Relaxed structures: TiNbMoAl5

One point defect at a time was put into TiNbMoAl5: Al vacancy (next to 6 Al, 2 Mo, 2 Nb and 2 Ti); Al-on-Mo antisite. The perfect cell has 32 atoms. Its lattice was held, and the atoms relaxed.

TiNbMoAl5 (P4/mmm), relaxed in BEEF-vdW (VASP):
{"group": "P4/mmm", "cell": {"a": 3.931, "c": 8.262}, "sites": [["Al", "1a", 0, 0, 0], ["Al", "4i", 0, 0.5, 0.25], ["Mo", "1d", 0.5, 0.5, 0.5], ["Nb", "1b", 0, 0, 0.5], ["Ti", "1c", 0.5, 0.5, 0]]}

A neutral Al vacancy (next to 6 Al, 2 Mo, 2 Nb and 2 Ti) in TiNbMoAl5 (P4/mmm), 32-atom cell, relaxed in r2SCAN (our DFT code):
{"group": "Imm2", "cell": {"a": 7.832, "b": 7.832, "c": 16.444}, "sites": [["Al", "2a", 0, 0, 0.1257], ["Al", "2a", 0, 0, 0.6248], ["Al", "2a", 0, 0, 0.875], ["Al", "2b", 0, 0.5, 0.1238], ["Al", "2b", 0, 0.5, 0.3757], ["Al", "2b", 0, 0.5, 0.6247], ["Al", "2b", 0, 0.5, 0.8745], ["Al", "4c", 0.2454, 0, 0.2526], ["Al", "4c", 0.2497, 0, 0.7503], ["Al", "8e", 0.2455, 0.2465, 0.3751], ["Al", "8e", 0.2488, 0.2505, 0.1247], ["Mo", "4d", 0, 0.2524, 0.5001], ["Mo", "4d", 0, 0.2558, 0.9987], ["Nb", "4c", 0.2424, 0, 0.4987], ["Nb", "4c", 0.2444, 0, 0], ["Ti", "4d", 0, 0.2513, 0.7499], ["Ti", "4d", 0, 0.2525, 0.2504]]}

A neutral Al vacancy (next to 6 Al, 2 Mo, 2 Nb and 2 Ti) in TiNbMoAl5 (P4/mmm), 32-atom cell, relaxed in PBEsol (our DFT code):
{"group": "Imm2", "cell": {"a": 7.797, "b": 7.797, "c": 16.423}, "sites": [["Al", "2a", 0, 0, 0.1251], ["Al", "2a", 0, 0, 0.6248], ["Al", "2a", 0, 0, 0.8754], ["Al", "2b", 0, 0.5, 0.1234], ["Al", "2b", 0, 0.5, 0.3762], ["Al", "2b", 0, 0.5, 0.6243], ["Al", "2b", 0, 0.5, 0.875], ["Al", "4c", 0.2444, 0, 0.2527], ["Al", "4c", 0.2495, 0, 0.7504], ["Al", "8e", 0.2438, 0.245, 0.3755], ["Al", "8e", 0.249, 0.2501, 0.1243], ["Mo", "4d", 0, 0.2505, 0.5], ["Mo", "4d", 0, 0.2552, 0.9984], ["Nb", "4c", 0.2431, 0, 0.499], ["Nb", "4c", 0.2455, 0, 0.9998], ["Ti", "4d", 0, 0.2516, 0.7502], ["Ti", "4d", 0, 0.2531, 0.2501]]}

A neutral Al vacancy (next to 6 Al, 2 Mo, 2 Nb and 2 Ti) in TiNbMoAl5 (P4/mmm), 32-atom cell, relaxed in BEEF-vdW (VASP):
{"group": "Imm2", "cell": {"a": 7.862, "b": 7.862, "c": 16.523}, "sites": [["Al", "2a", 0, 0, 0.1256], ["Al", "2a", 0, 0, 0.6249], ["Al", "2a", 0, 0, 0.875], ["Al", "2b", 0, 0.5, 0.1239], ["Al", "2b", 0, 0.5, 0.3757], ["Al", "2b", 0, 0.5, 0.6247], ["Al", "2b", 0, 0.5, 0.8746], ["Al", "4c", 0.2448, 0, 0.2529], ["Al", "4c", 0.2495, 0, 0.7503], ["Al", "8e", 0.2449, 0.2459, 0.3751], ["Al", "8e", 0.249, 0.2501, 0.1247], ["Mo", "4d", 0, 0.2513, 0.4997], ["Mo", "4d", 0, 0.2554, 0.9986], ["Nb", "4c", 0.243, 0, 0.4988], ["Nb", "4c", 0.245, 0, 0.9998], ["Ti", "4d", 0, 0.2514, 0.75], ["Ti", "4d", 0, 0.2526, 0.2504]]}

A neutral Al-on-Mo antisite in TiNbMoAl5 (P4/mmm), 32-atom cell, relaxed in r2SCAN (our DFT code):
{"group": "I4/mmm", "cell": {"a": 7.832, "c": 16.444}, "sites": [["Al", "2b", 0, 0, 0.5], ["Al", "8f", 0.25, 0.25, 0.25], ["Al", "16n", 0, 0.2474, 0.3741], ["Al", "16n", 0, 0.2515, 0.1236], ["Mo", "2a", 0, 0, 0], ["Mo", "4c", 0, 0.5, 0], ["Nb", "8h", 0.2442, 0.2442, 0.5], ["Ti", "4d", 0, 0.5, 0.25], ["Ti", "4e", 0, 0, 0.2467]]}

A neutral Al-on-Mo antisite in TiNbMoAl5 (P4/mmm), 32-atom cell, relaxed in PBEsol (our DFT code):
{"group": "I4/mmm", "cell": {"a": 7.797, "c": 16.423}, "sites": [["Al", "2b", 0, 0, 0.5], ["Al", "8f", 0.25, 0.25, 0.25], ["Al", "16n", 0, 0.2481, 0.3744], ["Al", "16n", 0, 0.2511, 0.1232], ["Mo", "2a", 0, 0, 0], ["Mo", "4c", 0, 0.5, 0], ["Nb", "8h", 0.2445, 0.2445, 0.5], ["Ti", "4d", 0, 0.5, 0.25], ["Ti", "4e", 0, 0, 0.247]]}

A neutral Al-on-Mo antisite in TiNbMoAl5 (P4/mmm), 32-atom cell, relaxed in BEEF-vdW (VASP):
{"group": "I4/mmm", "cell": {"a": 7.862, "c": 16.523}, "sites": [["Al", "2b", 0, 0, 0.5], ["Al", "8f", 0.25, 0.25, 0.25], ["Al", "16n", 0, 0.2475, 0.374], ["Al", "16n", 0, 0.2514, 0.1235], ["Mo", "2a", 0, 0, 0], ["Mo", "4c", 0, 0.5, 0], ["Nb", "8h", 0.2438, 0.2438, 0.5], ["Ti", "4d", 0, 0.5, 0.25], ["Ti", "4e", 0, 0, 0.2467]]}
